Relaxed structures: Hf2ZrGa3

Biaxial strain was applied to Hf2ZrGa3 in the (001) plane. Positive strain is tensile. Indices refer to the conventional cell of the ordered crystal (Cmmm). On the tetragonal axes of the simpler crystal in which Zr and Hf aren't told apart, (001) is of the type {001}. The atoms and the rest of the lattice relaxed, so that the only stress is the imposed one.

Hf2ZrGa3 (Cmmm), relaxed in optB88-vdW (VASP):
{"group": "Cmmm", "cell": {"a": 4.265, "b": 12.862, "c": 4.036}, "sites": [["Ga", "2c", 0, 0.5, 0.5], ["Ga", "4j", 0, 0.1679, 0.5], ["Hf", "4i", 0, 0.3326, 0], ["Zr", "2a", 0, 0, 0]]}

Hf2ZrGa3 (Cmmm), relaxed in r2SCAN+SOC (our DFT code):
{"group": "Cmmm", "cell": {"a": 4.242, "b": 12.769, "c": 4.038}, "sites": [["Ga", "2c", 0, 0.5, 0.5], ["Ga", "4j", 0, 0.1683, 0.5], ["Hf", "4i", 0, 0.3326, 0], ["Zr", "2a", 0, 0, 0]]}

Hf2ZrGa3 (Cmmm), relaxed in rMS-RPBEl (VASP):
{"group": "Cmmm", "cell": {"a": 4.273, "b": 12.836, "c": 3.997}, "sites": [["Ga", "2c", 0, 0.5, 0.5], ["Ga", "4j", 0, 0.168, 0.5], ["Hf", "4i", 0, 0.3323, 0], ["Zr", "2a", 0, 0, 0]]}

Hf2ZrGa3 (Cmmm), relaxed in WC (SIESTA):
{"group": "Cmmm", "cell": {"a": 4.238, "b": 12.751, "c": 4.001}, "sites": [["Ga", "2c", 0, 0.5, 0.5], ["Ga", "4j", 0, 0.1679, 0.5], ["Hf", "4i", 0, 0.3325, 0], ["Zr", "2a", 0, 0, 0]]}

Hf2ZrGa3 (Cmmm), +0.75% biaxial strain in the (001) plane, relaxed in r2SCAN (our DFT code):
{"group": "Cmmm", "cell": {"a": 4.278, "b": 12.867, "c": 4.011}, "sites": [["Ga", "2c", 0, 0.5, 0.5], ["Ga", "4j", 0, 0.1682, 0.5], ["Hf", "4i", 0, 0.3326, 0], ["Zr", "2a", 0, 0, 0]]}

Hf2ZrGa3 (Cmmm), +0.75% biaxial strain in the (001) plane, relaxed in PBEsol (our DFT code):
{"group": "Cmmm", "cell": {"a": 4.255, "b": 12.807, "c": 3.961}, "sites": [["Ga", "2c", 0, 0.5, 0.5], ["Ga", "4j", 0, 0.1678, 0.5], ["Hf", "4i", 0, 0.3326, 0], ["Zr", "2a", 0, 0, 0]]}

Hf2ZrGa3 (Cmmm), +0.75% biaxial strain in the (001) plane, relaxed in r2SCAN+SOC (our DFT code):
{"group": "Cmmm", "cell": {"a": 4.274, "b": 12.865, "c": 4.009}, "sites": [["Ga", "2c", 0, 0.5, 0.5], ["Ga", "4j", 0, 0.1683, 0.5], ["Hf", "4i", 0, 0.3326, 0], ["Zr", "2a", 0, 0, 0]]}

Hf2ZrGa3 (Cmmm), +0.75% biaxial strain in the (001) plane, relaxed in rMS-RPBEl (VASP):
{"group": "Cmmm", "cell": {"a": 4.305, "b": 12.934, "c": 3.973}, "sites": [["Ga", "2c", 0, 0.5, 0.5], ["Ga", "4j", 0, 0.1676, 0.5], ["Hf", "4i", 0, 0.3322, 0], ["Zr", "2a", 0, 0, 0]]}

Hf2ZrGa3 (Cmmm), +0.75% biaxial strain in the (001) plane, relaxed in HSE06 (our DFT code):
{"group": "Cmmm", "cell": {"a": 4.29, "b": 12.844, "c": 4.046}, "sites": [["Ga", "2c", 0, 0.5, 0.5], ["Ga", "4j", 0, 0.1678, 0.5], ["Hf", "4i", 0, 0.3327, 0], ["Zr", "2a", 0, 0, 0]]}

Hf2ZrGa3 (Cmmm), +0.75% biaxial strain in the (001) plane, relaxed in HISS (our DFT code):
{"group": "Cmmm", "cell": {"a": 4.275, "b": 12.791, "c": 4.042}, "sites": [["Ga", "2c", 0, 0.5, 0.5], ["Ga", "4j", 0, 0.168, 0.5], ["Hf", "4i", 0, 0.3327, 0], ["Zr", "2a", 0, 0, 0]]}

Hf2ZrGa3 (Cmmm), +1.5% biaxial strain in the (001) plane, relaxed in r2SCAN (our DFT code):
{"group": "Cmmm", "cell": {"a": 4.31, "b": 12.962, "c": 3.983}, "sites": [["Ga", "2c", 0, 0.5, 0.5], ["Ga", "4j", 0, 0.1683, 0.5], ["Hf", "4i", 0, 0.3325, 0], ["Zr", "2a", 0, 0, 0]]}

Hf2ZrGa3 (Cmmm), +1.5% biaxial strain in the (001) plane, relaxed in PBEsol (our DFT code):
{"group": "Cmmm", "cell": {"a": 4.286, "b": 12.902, "c": 3.933}, "sites": [["Ga", "2c", 0, 0.5, 0.5], ["Ga", "4j", 0, 0.1678, 0.5], ["Hf", "4i", 0, 0.3325, 0], ["Zr", "2a", 0, 0, 0]]}

Hf2ZrGa3 (Cmmm), +1.5% biaxial strain in the (001) plane, relaxed in r2SCAN+SOC (our DFT code):
{"group": "Cmmm", "cell": {"a": 4.306, "b": 12.96, "c": 3.981}, "sites": [["Ga", "2c", 0, 0.5, 0.5], ["Ga", "4j", 0, 0.1684, 0.5], ["Hf", "4i", 0, 0.3325, 0], ["Zr", "2a", 0, 0, 0]]}

Hf2ZrGa3 (Cmmm), +1.5% biaxial strain in the (001) plane, relaxed in rMS-RPBEl (VASP):
{"group": "Cmmm", "cell": {"a": 4.337, "b": 13.03, "c": 3.952}, "sites": [["Ga", "2c", 0, 0.5, 0.5], ["Ga", "4j", 0, 0.1673, 0.5], ["Hf", "4i", 0, 0.3321, 0], ["Zr", "2a", 0, 0, 0]]}

Hf2ZrGa3 (Cmmm), +1.5% biaxial strain in the (001) plane, relaxed in HSE06 (our DFT code):
{"group": "Cmmm", "cell": {"a": 4.322, "b": 12.94, "c": 4.019}, "sites": [["Ga", "2c", 0, 0.5, 0.5], ["Ga", "4j", 0, 0.1679, 0.5], ["Hf", "4i", 0, 0.3326, 0], ["Zr", "2a", 0, 0, 0]]}

Hf2ZrGa3 (Cmmm), +1.5% biaxial strain in the (001) plane, relaxed in HISS (our DFT code):
{"group": "Cmmm", "cell": {"a": 4.307, "b": 12.887, "c": 4.018}, "sites": [["Ga", "2c", 0, 0.5, 0.5], ["Ga", "4j", 0, 0.1681, 0.5], ["Hf", "4i", 0, 0.3327, 0], ["Zr", "2a", 0, 0, 0]]}

Hf2ZrGa3 (Cmmm), +2.25% biaxial strain in the (001) plane, relaxed in r2SCAN (our DFT code):
{"group": "Cmmm", "cell": {"a": 4.342, "b": 13.058, "c": 3.954}, "sites": [["Ga", "2c", 0, 0.5, 0.5], ["Ga", "4j", 0, 0.1683, 0.5], ["Hf", "4i", 0, 0.3325, 0], ["Zr", "2a", 0, 0, 0]]}

Hf2ZrGa3 (Cmmm), +2.25% biaxial strain in the (001) plane, relaxed in PBEsol (our DFT code):
{"group": "Cmmm", "cell": {"a": 4.318, "b": 12.998, "c": 3.905}, "sites": [["Ga", "2c", 0, 0.5, 0.5], ["Ga", "4j", 0, 0.1678, 0.5], ["Hf", "4i", 0, 0.3325, 0], ["Zr", "2a", 0, 0, 0]]}

Hf2ZrGa3 (Cmmm), +2.25% biaxial strain in the (001) plane, relaxed in optB88-vdW (VASP):
{"group": "Cmmm", "cell": {"a": 4.361, "b": 13.151, "c": 3.952}, "sites": [["Ga", "2c", 0, 0.5, 0.5], ["Ga", "4j", 0, 0.168, 0.5], ["Hf", "4i", 0, 0.3324, 0], ["Zr", "2a", 0, 0, 0]]}

Hf2ZrGa3 (Cmmm), +2.25% biaxial strain in the (001) plane, relaxed in r2SCAN+SOC (our DFT code):
{"group": "Cmmm", "cell": {"a": 4.338, "b": 13.056, "c": 3.953}, "sites": [["Ga", "2c", 0, 0.5, 0.5], ["Ga", "4j", 0, 0.1684, 0.5], ["Hf", "4i", 0, 0.3325, 0], ["Zr", "2a", 0, 0, 0]]}

Hf2ZrGa3 (Cmmm), +2.25% biaxial strain in the (001) plane, relaxed in rMS-RPBEl (VASP):
{"group": "Cmmm", "cell": {"a": 4.369, "b": 13.127, "c": 3.933}, "sites": [["Ga", "2c", 0, 0.5, 0.5], ["Ga", "4j", 0, 0.1689, 0.5], ["Hf", "4i", 0, 0.3323, 0], ["Zr", "2a", 0, 0, 0]]}

Hf2ZrGa3 (Cmmm), +2.25% biaxial strain in the (001) plane, relaxed in HSE06 (our DFT code):
{"group": "Cmmm", "cell": {"a": 4.354, "b": 13.035, "c": 3.994}, "sites": [["Ga", "2c", 0, 0.5, 0.5], ["Ga", "4j", 0, 0.1679, 0.5], ["Hf", "4i", 0, 0.3326, 0], ["Zr", "2a", 0, 0, 0]]}

Hf2ZrGa3 (Cmmm), +2.25% biaxial strain in the (001) plane, relaxed in HISS (our DFT code):
{"group": "Cmmm", "cell": {"a": 4.339, "b": 12.982, "c": 3.994}, "sites": [["Ga", "2c", 0, 0.5, 0.5], ["Ga", "4j", 0, 0.1682, 0.5], ["Hf", "4i", 0, 0.3326, 0], ["Zr", "2a", 0, 0, 0]]}

Hf2ZrGa3 (Cmmm), +2.25% biaxial strain in the (001) plane, relaxed in WC (SIESTA):
{"group": "Cmmm", "cell": {"a": 4.333, "b": 13.039, "c": 3.917}, "sites": [["Ga", "2c", 0, 0.5, 0.5], ["Ga", "4j", 0, 0.1679, 0.5], ["Hf", "4i", 0, 0.3324, 0], ["Zr", "2a", 0, 0, 0]]}

Hf2ZrGa3 (Cmmm), +2.25% biaxial strain in the (001) plane, other dimensions held, relaxed in r2SCAN (our DFT code):
{"group": "Cmmm", "cell": {"a": 4.342, "b": 13.058, "c": 4.04}, "sites": [["Ga", "2c", 0, 0.5, 0.5], ["Ga", "4j", 0, 0.1683, 0.5], ["Hf", "4i", 0, 0.3324, 0], ["Zr", "2a", 0, 0, 0]]}

Hf2ZrGa3 (Cmmm), +2.25% biaxial strain in the (001) plane, other dimensions held, relaxed in PBEsol (our DFT code):
{"group": "Cmmm", "cell": {"a": 4.318, "b": 12.998, "c": 3.99}, "sites": [["Ga", "2c", 0, 0.5, 0.5], ["Ga", "4j", 0, 0.1678, 0.5], ["Hf", "4i", 0, 0.3324, 0], ["Zr", "2a", 0, 0, 0]]}

Hf2ZrGa3 (Cmmm), +2.25% biaxial strain in the (001) plane, other dimensions held, relaxed in r2SCAN+SOC (our DFT code):
{"group": "Cmmm", "cell": {"a": 4.338, "b": 13.056, "c": 4.038}, "sites": [["Ga", "2c", 0, 0.5, 0.5], ["Ga", "4j", 0, 0.1684, 0.5], ["Hf", "4i", 0, 0.3324, 0], ["Zr", "2a", 0, 0, 0]]}

Hf2ZrGa3 (Cmmm), +2.25% biaxial strain in the (001) plane, other dimensions held, relaxed in rMS-RPBEl (VASP):
{"group": "Cmmm", "cell": {"a": 4.369, "b": 13.127, "c": 3.996}, "sites": [["Ga", "2c", 0, 0.5, 0.5], ["Ga", "4j", 0, 0.1671, 0.5], ["Hf", "4i", 0, 0.3319, 0], ["Zr", "2a", 0, 0, 0]]}

Hf2ZrGa3 (Cmmm), +2.25% biaxial strain in the (001) plane, other dimensions held, relaxed in HSE06 (our DFT code):
{"group": "Cmmm", "cell": {"a": 4.354, "b": 13.035, "c": 4.071}, "sites": [["Ga", "2c", 0, 0.5, 0.5], ["Ga", "4j", 0, 0.1679, 0.5], ["Hf", "4i", 0, 0.3325, 0], ["Zr", "2a", 0, 0, 0]]}

Hf2ZrGa3 (Cmmm), +2.25% biaxial strain in the (001) plane, other dimensions held, relaxed in HISS (our DFT code):
{"group": "Cmmm", "cell": {"a": 4.339, "b": 12.982, "c": 4.065}, "sites": [["Ga", "2c", 0, 0.5, 0.5], ["Ga", "4j", 0, 0.1681, 0.5], ["Hf", "4i", 0, 0.3326, 0], ["Zr", "2a", 0, 0, 0]]}
